Relaxed structures: Mg2SiO4

In Mg2SiO4, one Mg atom in 12 (4-fold site) was replaced by Cr, Nb or Pd. All runs used one cell of 42 atoms, in which the atoms and the lattice relaxed.

Cr substituting for Mg (4-fold site) in Mg2SiO4 (Cmc21), 1 in 12, spin-polarized, relaxed in HSE06:
42
Lattice="4.1442 4.7005 -0.0001 -4.1442 4.7005 -0.0001 0 -0.0002 9.4027" pbc="T T T"
Cr 1.381 5.61 0.212
O -1.376 1.918 1.347
O 1.381 1.92 1.323
O -0.005 6.618 1.347
Mg -2.763 3.401 1.572
Mg -0.005 3.38 1.597
Mg 2.767 3.38 1.597
O -0.005 0.047 2.39
O -1.377 4.748 2.39
O 1.381 4.734 2.444
Si -2.763 5.882 2.942
Si -0.01 5.889 2.981
Si 2.773 5.889 2.981
O 0.001 2.309 3.378
O -1.382 7.01 3.378
O 1.381 7.014 3.388
O -2.763 5.122 4.477
O -0.009 5.136 4.508
O 2.771 5.136 4.508
Mg -1.383 3.689 4.717
Mg 1.381 3.701 4.714
Mg 0.002 8.39 4.717
O 0.001 2.777 6.004
O -1.382 7.478 6.004
O 1.381 7.483 6.046
Mg -2.763 6.011 6.264
Mg 0.001 6.021 6.302
Mg 2.762 6.021 6.302
O 1.381 4.621 7.043
O -1.374 4.662 7.074
O -0.007 9.363 7.074
Si 0.003 3.517 7.616
Si 2.759 3.517 7.616
Si -2.763 3.496 7.666
O -1.338 2.418 8.064
O 1.381 2.384 8.064
O -0.043 7.119 8.063
O -2.763 4.287 9.179
O -0.007 4.261 9.177
O 2.77 4.261 9.177
Mg -0.004 1.047 9.33
Mg -1.377 5.748 9.33

Cr substituting for Mg (4-fold site) in Mg2SiO4 (Cmc21), 1 in 12, spin-polarized, relaxed in PBEsol:
42
Lattice="4.1601 4.7139 -0.0025 -4.1601 4.7139 -0.0025 0 -0.0049 9.4304" pbc="T T T"
Cr 1.387 5.602 0.245
O -1.388 1.91 1.345
O 1.387 1.922 1.318
O 0.002 6.624 1.342
Mg -2.773 3.406 1.566
Mg -0.005 3.387 1.596
Mg 2.779 3.387 1.596
O -0.006 0.036 2.401
O -1.381 4.75 2.398
O 1.387 4.735 2.468
Si -2.773 5.894 2.944
Si -0.011 5.901 2.994
Si 2.784 5.901 2.994
O -0.002 2.322 3.385
O -1.385 7.035 3.382
O 1.387 7.042 3.399
O -2.773 5.135 4.489
O -0.011 5.151 4.529
O 2.785 5.151 4.529
Mg -1.389 3.692 4.715
Mg 1.387 3.709 4.72
Mg 0.002 8.406 4.712
O 0 2.783 6.011
O -1.386 7.497 6.008
O 1.387 7.505 6.063
Mg -2.773 6.022 6.276
Mg 0.002 6.038 6.322
Mg 2.772 6.038 6.322
O 1.387 4.635 7.052
O -1.376 4.683 7.101
O -0.011 9.397 7.099
Si 0.007 3.528 7.63
Si 2.767 3.528 7.63
Si -2.773 3.497 7.699
O -1.334 2.423 8.093
O 1.387 2.384 8.084
O -0.053 7.137 8.091
O -2.773 4.301 9.211
O 0.006 4.276 9.206
O 2.768 4.276 9.206
Mg -0.012 1.055 9.332
Mg -1.374 5.768 9.33

Cr substituting for Mg (4-fold site) in Mg2SiO4 (Cmc21), 1 in 12, spin-polarized, relaxed in r2SCAN:
42
Lattice="4.1513 4.7005 -0.0005 -4.1513 4.7005 -0.0005 0 -0.001 9.4159" pbc="T T T"
Cr 1.384 5.606 0.218
O -1.38 1.919 1.349
O 1.384 1.923 1.323
O -0.004 6.619 1.348
Mg -2.768 3.403 1.572
Mg -0.004 3.383 1.599
Mg 2.772 3.383 1.599
O -0.005 0.044 2.395
O -1.379 4.745 2.394
O 1.384 4.731 2.454
Si -2.768 5.882 2.945
Si -0.01 5.89 2.989
Si 2.778 5.89 2.989
O 0 2.316 3.384
O -1.384 7.016 3.383
O 1.384 7.021 3.396
O -2.768 5.122 4.484
O -0.009 5.137 4.517
O 2.777 5.137 4.517
Mg -1.386 3.683 4.717
Mg 1.384 3.695 4.713
Mg 0.002 8.384 4.716
O 0.001 2.774 6.009
O -1.385 7.475 6.009
O 1.384 7.48 6.055
Mg -2.768 6.006 6.272
Mg 0.001 6.018 6.311
Mg 2.766 6.018 6.311
O 1.384 4.622 7.05
O -1.375 4.665 7.085
O -0.009 9.366 7.084
Si 0.004 3.516 7.624
Si 2.763 3.516 7.624
Si -2.768 3.49 7.682
O -1.336 2.414 8.077
O 1.384 2.378 8.075
O -0.047 7.115 8.077
O -2.768 4.286 9.193
O -0.005 4.261 9.19
O 2.773 4.261 9.19
Mg -0.006 1.054 9.333
Mg -1.378 5.754 9.332

Nb substituting for Mg (4-fold site) in Mg2SiO4 (Cmc21), 1 in 12, spin-polarized, relaxed in HSE06 (doubtful: the cells may differ in a second way, such as a distortion that only some of them made, so their differences needn't come from the stated change):
42
Lattice="4.1501 4.7491 -0.0232 -4.1501 4.7491 -0.0232 0 -0.0459 9.4225" pbc="T T T"
Mg -0.025 0.95 0.094
Mg -1.358 5.699 0.07
O 1.383 1.907 1.346
O 0.003 6.659 1.348
O -1.387 1.91 1.371
Mg -2.767 3.379 1.542
Mg 0.012 3.385 1.609
Mg 2.754 3.385 1.609
O 0 0.031 2.382
O -1.384 4.781 2.359
O 1.383 4.748 2.462
Si -2.767 5.911 2.932
Si 0.011 5.925 2.957
Si 2.756 5.925 2.957
O 0.004 2.3 3.393
O -1.387 7.049 3.37
O 1.383 7.051 3.371
O -2.767 5.162 4.47
O -0.009 5.163 4.49
O 2.776 5.163 4.49
Mg 1.383 3.695 4.609
Mg -1.387 3.727 4.722
Mg 0.004 8.476 4.699
O 0.014 2.825 6.015
O -1.397 7.574 5.992
O 1.383 7.567 5.969
Mg -0.011 6.08 6.244
Mg 2.778 6.08 6.244
Mg -2.767 6.082 6.258
O -0.007 9.454 7.043
O -1.377 4.705 7.066
O 1.383 4.723 7.167
Si -2.767 3.59 7.611
Si -0.007 3.484 7.653
Si 2.774 3.484 7.653
O 1.383 2.389 8.041
O -1.407 2.453 8.008
O 0.024 7.202 7.985
Nb 1.383 5.809 9.135
O -0.034 4.138 9.226
O 2.8 4.138 9.226
O -2.767 4.305 9.174

Nb substituting for Mg (4-fold site) in Mg2SiO4 (Cmc21), 1 in 12, spin-polarized, relaxed in PBEsol (doubtful: the cells may differ in a second way, such as a distortion that only some of them made, so their differences needn't come from the stated change):
42
Lattice="4.1708 4.7611 -0.0232 -4.1708 4.7611 -0.0232 0 -0.046 9.4384" pbc="T T T"
Mg -1.371 5.732 0.035
Mg -0.02 0.971 0.058
O 1.39 1.911 1.344
O 0.01 6.666 1.334
O -1.4 1.905 1.357
Mg -2.781 3.39 1.539
Mg 0.01 3.394 1.612
Mg 2.77 3.394 1.612
O -0.001 0.023 2.393
O -1.389 4.784 2.37
O 1.39 4.75 2.472
Si -2.781 5.923 2.936
Si 0.011 5.937 2.962
Si 2.77 5.937 2.962
O -0.002 2.314 3.399
O -1.388 7.075 3.376
O 1.39 7.078 3.376
O -2.781 5.176 4.483
O -0.009 5.174 4.506
O 2.789 5.174 4.506
Mg 1.39 3.702 4.611
Mg -1.394 3.727 4.707
Mg 0.004 8.488 4.684
O 0.014 2.833 6.025
O -1.404 7.594 6.002
O 1.39 7.586 5.979
Mg -2.781 6.093 6.268
Mg -0.011 6.095 6.258
Mg 2.791 6.095 6.258
O -1.381 4.723 7.089
O 4.161 4.723 7.089
O 1.39 4.745 7.194
Si -2.781 3.597 7.631
Si -0.008 3.495 7.668
Si 2.789 3.495 7.668
O -1.417 2.451 8.038
O 0.027 7.213 8.014
O 1.39 2.382 8.066
O -0.024 4.162 9.248
O 2.805 4.162 9.248
O -2.781 4.316 9.198
Nb 1.39 5.818 9.152

Nb substituting for Mg (4-fold site) in Mg2SiO4 (Cmc21), 1 in 12, spin-polarized, relaxed in r2SCAN (doubtful: the cells may differ in a second way, such as a distortion that only some of them made, so their differences needn't come from the stated change):
42
Lattice="4.1583 4.7518 -0.0236 -4.1583 4.7518 -0.0236 0 -0.0467 9.4383" pbc="T T T"
Mg -0.024 0.959 0.083
Mg -1.362 5.71 0.059
O 1.386 1.911 1.349
O -1.388 1.914 1.376
O 0.002 6.666 1.353
Mg -2.772 3.387 1.544
Mg 0.012 3.39 1.614
Mg 2.76 3.39 1.614
O 0 0.029 2.388
O -1.386 4.781 2.365
O 1.386 4.749 2.466
Si -2.772 5.915 2.938
Si 0.011 5.93 2.965
Si 2.762 5.93 2.965
O 0.003 2.308 3.403
O -1.389 7.06 3.379
O 1.386 7.062 3.38
O -2.772 5.164 4.477
O -0.009 5.165 4.499
O 2.781 5.165 4.499
Mg 1.386 3.692 4.616
Mg -1.39 3.721 4.719
Mg 0.004 8.472 4.695
O 0.014 2.823 6.024
O -1.4 7.575 6
O 1.386 7.57 5.974
Mg -2.772 6.081 6.265
Mg -0.011 6.08 6.254
Mg 2.783 6.08 6.254
O -1.38 4.712 7.078
O 4.152 4.712 7.078
O 1.386 4.724 7.178
Si -2.772 3.595 7.621
Si -0.007 3.481 7.666
Si 2.779 3.481 7.666
O -1.412 2.453 8.02
O 0.026 7.205 7.996
O 1.386 2.379 8.057
O -0.034 4.134 9.243
O 2.806 4.134 9.243
O -2.772 4.307 9.19
Nb 1.386 5.812 9.154

Pd substituting for Mg (4-fold site) in Mg2SiO4 (Cmc21), 1 in 12, relaxed in HSE06:
42
Lattice="4.1398 4.6958 0.0027 -4.1398 4.6958 0.0027 0 0.0052 9.4937" pbc="T T T"
Pd 1.38 5.506 0.329
O 1.38 1.915 1.33
O -1.377 1.886 1.378
O -0.003 6.582 1.381
Mg -2.76 3.388 1.565
Mg -0.001 3.377 1.624
Mg 2.761 3.377 1.624
O -0.009 0.026 2.434
O -1.371 4.722 2.437
O 1.38 4.679 2.645
Si -2.76 5.864 2.962
Si -0.01 5.868 3.057
Si 2.77 5.868 3.057
O -0.005 2.297 3.392
O -1.375 6.993 3.395
O 1.38 7.005 3.429
O -2.76 5.121 4.51
O -0.035 5.158 4.598
O 2.795 5.158 4.598
Mg 1.38 3.733 4.735
Mg -1.387 3.69 4.76
Mg 0.007 8.386 4.762
O 0.002 2.791 6.036
O -1.382 7.487 6.039
O 1.38 7.496 6.119
Mg -2.76 6.014 6.293
Mg 0.001 6.037 6.379
Mg 2.759 6.037 6.379
O 1.38 4.621 7.096
O -1.369 4.685 7.146
O -0.011 9.381 7.149
Si 0.009 3.528 7.645
Si 2.751 3.528 7.645
Si -2.76 3.503 7.748
O 1.38 2.395 8.108
O -1.31 2.451 8.118
O -0.07 7.147 8.121
O -0.025 4.242 9.245
O 2.785 4.242 9.245
O -2.76 4.299 9.261
Mg -0.019 1.081 9.357
Mg -1.361 5.777 9.36

Pd substituting for Mg (4-fold site) in Mg2SiO4 (Cmc21), 1 in 12, relaxed in PBEsol:
42
Lattice="4.1567 4.7086 0.0036 -4.1567 4.7086 0.0036 0 0.0071 9.522" pbc="T T T"
Pd 1.386 5.513 0.339
O 1.386 1.922 1.328
O -1.382 1.888 1.381
O -0.003 6.597 1.385
Mg -2.771 3.395 1.566
Mg 0.003 3.396 1.624
Mg 2.768 3.396 1.624
O -0.009 0.021 2.444
O -1.376 4.729 2.448
O 1.386 4.686 2.671
Si -2.771 5.881 2.971
Si -0.01 5.884 3.073
Si 2.781 5.884 3.073
O -0.008 2.314 3.402
O -1.378 7.023 3.405
O 1.386 7.036 3.446
O -2.771 5.137 4.526
O -0.039 5.175 4.622
O 2.81 5.175 4.622
Mg 1.386 3.744 4.748
Mg -1.393 3.694 4.76
Mg 0.007 8.403 4.763
O 0.001 2.798 6.047
O -1.387 7.506 6.051
O 1.386 7.518 6.139
Mg -2.771 6.026 6.31
Mg 0.001 6.055 6.403
Mg 2.77 6.055 6.403
O 1.386 4.638 7.112
O -1.375 4.703 7.171
O 4.146 4.703 7.171
Si 0.011 3.539 7.663
Si 2.76 3.539 7.663
Si -2.771 3.513 7.778
O 1.386 2.396 8.131
O -1.311 2.454 8.152
O -0.074 7.163 8.155
O -2.771 4.316 9.296
O -0.027 4.254 9.273
O 2.798 4.254 9.273
Mg -0.024 1.092 9.379
Mg -1.361 5.801 9.382

Pd substituting for Mg (4-fold site) in Mg2SiO4 (Cmc21), 1 in 12, relaxed in r2SCAN:
42
Lattice="4.1477 4.6963 0.0045 -4.1477 4.6963 0.0045 0 0.0089 9.5085" pbc="T T T"
Pd 1.383 5.51 0.325
O 1.383 1.922 1.333
O -1.374 1.897 1.385
O -0.008 6.593 1.39
Mg -2.765 3.392 1.568
Mg 0.002 3.389 1.628
Mg 2.763 3.389 1.628
O -0.008 0.028 2.439
O -1.374 4.724 2.443
O 1.383 4.683 2.652
Si -2.765 5.868 2.971
Si -0.01 5.875 3.069
Si 2.775 5.875 3.069
O -0.005 2.308 3.402
O -1.377 7.004 3.406
O 1.383 7.016 3.442
O -2.765 5.124 4.52
O -0.035 5.16 4.609
O 2.8 5.16 4.609
Mg 1.383 3.726 4.735
Mg -1.39 3.686 4.764
Mg 0.007 8.383 4.768
O 0.002 2.788 6.044
O -1.385 7.484 6.049
O 1.383 7.493 6.132
Mg -2.765 6.01 6.306
Mg 0.001 6.035 6.391
Mg 2.764 6.035 6.391
O 1.383 4.623 7.108
O -1.371 4.687 7.155
O -0.011 9.383 7.16
Si 0.009 3.527 7.655
Si 2.756 3.527 7.655
Si -2.765 3.501 7.765
O -1.311 2.447 8.134
O 1.383 2.39 8.122
O -0.071 7.143 8.139
O -0.033 4.24 9.259
O 2.798 4.24 9.259
O -2.765 4.303 9.277
Mg -0.02 1.092 9.372
Mg -1.363 5.788 9.377
